Relaxed structures: WReS3Se

In WReS3Se, every W atom was replaced by V or Nb. Each began in the structure of WReS3Se, and the atoms and the lattice relaxed within its symmetry.

VReS3Se (P3m1), held on the lattice of WReS3Se, spin-polarized, relaxed in PBE+D3(BJ) (GPAW):
{"group": "P3m1", "cell": {"a": 3.215, "c": 12.031}, "sites": [["Re", "1b", "1/3", "2/3", 0.7453], ["S", "1b", "1/3", "2/3", 0.3798], ["S", "1c", "2/3", "1/3", 0.6198], ["S", "1c", "2/3", "1/3", 0.8704], ["Se", "1b", "1/3", "2/3", 0.1238], ["V", "1c", "2/3", "1/3", 0.2609]]}
